Relaxed structures: C

In pure C, one C atom in 52 (site 2 of 2) was replaced by S, Ge or Se. All runs used one cell of 52 atoms, in which the atoms and the lattice relaxed.

C (R-3m), relaxed in vdW-DF3-opt2 (Quantum ESPRESSO):
{"group": "R-3m", "cell": {"a": 2.465, "c": 20.078}, "sites": [["C", "6c", 0, 0, 0.0814], ["C", "6c", 0, 0, 0.2519]]}

S substituting for C (site 2 of 2) in C (R-3m), 1 in 52, relaxed in r2SCAN+rVV10 (our DFT code):
{"group": "R3", "cell": {"a": 8.889, "c": 21.138}, "sites": [["C", "3a", 0, 0, 0.0823], ["C", "3a", 0, 0, 0.7483], ["C", "3a", 0, 0, 0.9153], ["C", "9b", 0.022, 0.4331, 0.9162], ["C", "9b", 0.0256, 0.4359, 0.4158], ["C", "9b", 0.0258, 0.436, 0.75], ["C", "9b", 0.0267, 0.4367, 0.5846], ["C", "9b", 0.0509, 0.8716, 0.5782], ["C", "9b", 0.0512, 0.8718, 0.0827], ["C", "9b", 0.0514, 0.8717, 0.418], ["C", "9b", 0.056, 0.8606, 0.2538], ["C", "9b", 0.0986, 0.7437, 0.9169], ["C", "9b", 0.1026, 0.7436, 0.7491], ["C", "9b", 0.1026, 0.7436, 0.4163], ["C", "9b", 0.1052, 0.7459, 0.5798], ["C", "9b", 0.1776, 0.0502, 0.5783], ["C", "9b", 0.1788, 0.0494, 0.9152], ["C", "9b", 0.1795, 0.0512, 0.7487], ["C", "9b", 0.1797, 0.0514, 0.4181], ["S", "3a", 0, 0, 0.2891]]}

S substituting for C (site 2 of 2) in C (R-3m), 1 in 52, relaxed in rVV10 (our DFT code):
{"group": "R3", "cell": {"a": 8.943, "c": 21.231}, "sites": [["C", "3a", 0, 0, 0.0825], ["C", "3a", 0, 0, 0.7485], ["C", "3a", 0, 0, 0.9149], ["C", "9b", 0.0219, 0.4331, 0.9159], ["C", "9b", 0.0256, 0.4359, 0.416], ["C", "9b", 0.0258, 0.436, 0.7502], ["C", "9b", 0.0267, 0.4367, 0.5842], ["C", "9b", 0.0509, 0.8717, 0.5781], ["C", "9b", 0.0512, 0.8718, 0.0829], ["C", "9b", 0.0514, 0.8717, 0.4184], ["C", "9b", 0.0561, 0.8605, 0.2535], ["C", "9b", 0.0986, 0.7437, 0.9165], ["C", "9b", 0.1026, 0.7436, 0.7494], ["C", "9b", 0.1026, 0.7435, 0.4166], ["C", "9b", 0.1052, 0.746, 0.5796], ["C", "9b", 0.1775, 0.0502, 0.5781], ["C", "9b", 0.1788, 0.0494, 0.9148], ["C", "9b", 0.1795, 0.0512, 0.749], ["C", "9b", 0.1797, 0.0514, 0.4185], ["S", "3a", 0, 0, 0.2893]]}

S substituting for C (site 2 of 2) in C (R-3m), 1 in 52, relaxed in vdW-DF3-opt2 (Quantum ESPRESSO):
{"group": "R3", "cell": {"a": 8.922, "c": 20.681}, "sites": [["C", "3a", 0, 0, 0.0819], ["C", "3a", 0, 0, 0.7478], ["C", "3a", 0, 0, 0.9156], ["C", "9b", 0.022, 0.433, 0.9163], ["C", "9b", 0.0256, 0.4359, 0.4154], ["C", "9b", 0.0258, 0.436, 0.7497], ["C", "9b", 0.0266, 0.4367, 0.5847], ["C", "9b", 0.0509, 0.8716, 0.5788], ["C", "9b", 0.0512, 0.8718, 0.0824], ["C", "9b", 0.0514, 0.8716, 0.4181], ["C", "9b", 0.056, 0.8607, 0.2535], ["C", "9b", 0.0987, 0.7438, 0.9169], ["C", "9b", 0.1026, 0.7436, 0.7487], ["C", "9b", 0.1026, 0.7435, 0.416], ["C", "9b", 0.1052, 0.746, 0.5802], ["C", "9b", 0.1775, 0.0501, 0.5788], ["C", "9b", 0.1788, 0.0494, 0.9155], ["C", "9b", 0.1794, 0.0512, 0.7483], ["C", "9b", 0.1797, 0.0514, 0.4182], ["S", "3a", 0, 0, 0.2902]]}

Ge substituting for C (site 2 of 2) in C (R-3m), 1 in 52, relaxed in r2SCAN+rVV10 (our DFT code) (doubtful: the cells may differ in a second way, such as a distortion that only some of them made, so their differences needn't come from the stated change):
{"group": "R3", "cell": {"a": 8.914, "c": 21.233}, "sites": [["C", "3a", 0, 0, 0.0751], ["C", "3a", 0, 0, 0.2512], ["C", "3a", 0, 0, 0.9217], ["C", "9b", 0.0183, 0.5906, 0.4151], ["C", "9b", 0.0254, 0.5898, 0.5868], ["C", "9b", 0.0255, 0.5895, 0.9191], ["C", "9b", 0.0262, 0.5853, 0.7407], ["C", "9b", 0.0477, 0.1784, 0.0752], ["C", "9b", 0.0487, 0.1764, 0.4052], ["C", "9b", 0.0512, 0.1795, 0.2516], ["C", "9b", 0.0513, 0.1794, 0.5864], ["C", "9b", 0.098, 0.3518, 0.4143], ["C", "9b", 0.1024, 0.3587, 0.5872], ["C", "9b", 0.1026, 0.359, 0.9195], ["C", "9b", 0.1039, 0.359, 0.7472], ["C", "9b", 0.1789, 0.1282, 0.4048], ["C", "9b", 0.1794, 0.1282, 0.5862], ["C", "9b", 0.1803, 0.1288, 0.9217], ["C", "9b", 0.1876, 0.7256, 0.4251], ["Ge", "3a", 0, 0, 0.794]]}

Ge substituting for C (site 2 of 2) in C (R-3m), 1 in 52, relaxed in rVV10 (our DFT code) (doubtful: the cells may differ in a second way, such as a distortion that only some of them made, so their differences needn't come from the stated change):
{"group": "R3", "cell": {"a": 8.967, "c": 21.462}, "sites": [["C", "3a", 0, 0, 0.0752], ["C", "3a", 0, 0, 0.251], ["C", "3a", 0, 0, 0.9226], ["C", "9b", 0.0184, 0.5906, 0.4148], ["C", "9b", 0.0254, 0.5898, 0.5871], ["C", "9b", 0.0255, 0.5895, 0.919], ["C", "9b", 0.0262, 0.5853, 0.7406], ["C", "9b", 0.0478, 0.1785, 0.0752], ["C", "9b", 0.0488, 0.1764, 0.405], ["C", "9b", 0.0512, 0.1795, 0.2516], ["C", "9b", 0.0513, 0.1794, 0.5864], ["C", "9b", 0.0981, 0.3519, 0.4139], ["C", "9b", 0.1024, 0.3587, 0.5875], ["C", "9b", 0.1026, 0.359, 0.9196], ["C", "9b", 0.1039, 0.3589, 0.7469], ["C", "9b", 0.1789, 0.1281, 0.4047], ["C", "9b", 0.1794, 0.1282, 0.5862], ["C", "9b", 0.1803, 0.1288, 0.9223], ["C", "9b", 0.1877, 0.7256, 0.4246], ["Ge", "3a", 0, 0, 0.795]]}

Ge substituting for C (site 2 of 2) in C (R-3m), 1 in 52, relaxed in vdW-DF3-opt2 (Quantum ESPRESSO) (doubtful: the cells may differ in a second way, such as a distortion that only some of them made, so their differences needn't come from the stated change):
{"group": "R3", "cell": {"a": 8.948, "c": 20.784}, "sites": [["C", "3a", 0, 0, 0.0753], ["C", "3a", 0, 0, 0.2509], ["C", "3a", 0, 0, 0.9226], ["C", "9b", 0.0183, 0.5905, 0.4147], ["C", "9b", 0.0254, 0.5898, 0.587], ["C", "9b", 0.0255, 0.5895, 0.919], ["C", "9b", 0.0262, 0.5853, 0.7406], ["C", "9b", 0.0478, 0.1784, 0.0753], ["C", "9b", 0.0487, 0.1763, 0.4051], ["C", "9b", 0.0512, 0.1795, 0.2515], ["C", "9b", 0.0512, 0.1794, 0.5864], ["C", "9b", 0.0979, 0.3519, 0.4139], ["C", "9b", 0.1024, 0.3587, 0.5875], ["C", "9b", 0.1026, 0.359, 0.9196], ["C", "9b", 0.1039, 0.3589, 0.7469], ["C", "9b", 0.1789, 0.1282, 0.4048], ["C", "9b", 0.1794, 0.1282, 0.5862], ["C", "9b", 0.1804, 0.1288, 0.9224], ["C", "9b", 0.1878, 0.7256, 0.4245], ["Ge", "3a", 0, 0, 0.7945]]}

Se substituting for C (site 2 of 2) in C (R-3m), 1 in 52, relaxed in rVV10 (our DFT code):
{"group": "R3", "cell": {"a": 8.954, "c": 21.943}, "sites": [["C", "3a", 0, 0, 0.088], ["C", "3a", 0, 0, 0.2496], ["C", "3a", 0, 0, 0.9154], ["C", "9b", 0.0203, 0.5898, 0.4189], ["C", "9b", 0.0257, 0.5897, 0.5819], ["C", "9b", 0.0258, 0.5899, 0.9145], ["C", "9b", 0.026, 0.5866, 0.7573], ["C", "9b", 0.0489, 0.1787, 0.0882], ["C", "9b", 0.0498, 0.1771, 0.426], ["C", "9b", 0.0513, 0.1794, 0.249], ["C", "9b", 0.0516, 0.18, 0.5787], ["C", "9b", 0.0991, 0.3541, 0.4197], ["C", "9b", 0.1026, 0.3591, 0.9153], ["C", "9b", 0.1028, 0.3594, 0.5808], ["C", "9b", 0.1035, 0.3599, 0.7513], ["C", "9b", 0.1792, 0.1282, 0.4261], ["C", "9b", 0.1793, 0.1282, 0.9151], ["C", "9b", 0.1798, 0.1283, 0.5787], ["C", "9b", 0.1905, 0.7242, 0.4134], ["Se", "3a", 0, 0, 0.7026]]}

Se substituting for C (site 2 of 2) in C (R-3m), 1 in 52, relaxed in vdW-DF3-opt2 (Quantum ESPRESSO):
{"group": "R3", "cell": {"a": 8.933, "c": 21.38}, "sites": [["C", "3a", 0, 0, 0.0838], ["C", "3a", 0, 0, 0.7496], ["C", "3a", 0, 0, 0.9128], ["C", "9b", 0.0209, 0.4323, 0.9139], ["C", "9b", 0.0257, 0.436, 0.4174], ["C", "9b", 0.0259, 0.436, 0.752], ["C", "9b", 0.0266, 0.4369, 0.5826], ["C", "9b", 0.0508, 0.8716, 0.5747], ["C", "9b", 0.0512, 0.8718, 0.0843], ["C", "9b", 0.0515, 0.8715, 0.4212], ["C", "9b", 0.0573, 0.8575, 0.253], ["C", "9b", 0.0973, 0.7436, 0.9147], ["C", "9b", 0.1026, 0.7436, 0.7508], ["C", "9b", 0.1027, 0.7435, 0.4183], ["C", "9b", 0.1062, 0.7468, 0.5767], ["C", "9b", 0.1771, 0.0497, 0.5748], ["C", "9b", 0.1785, 0.0488, 0.9126], ["C", "9b", 0.1794, 0.0512, 0.7503], ["C", "9b", 0.1799, 0.0515, 0.4213], ["Se", "3a", 0, 0, 0.298]]}
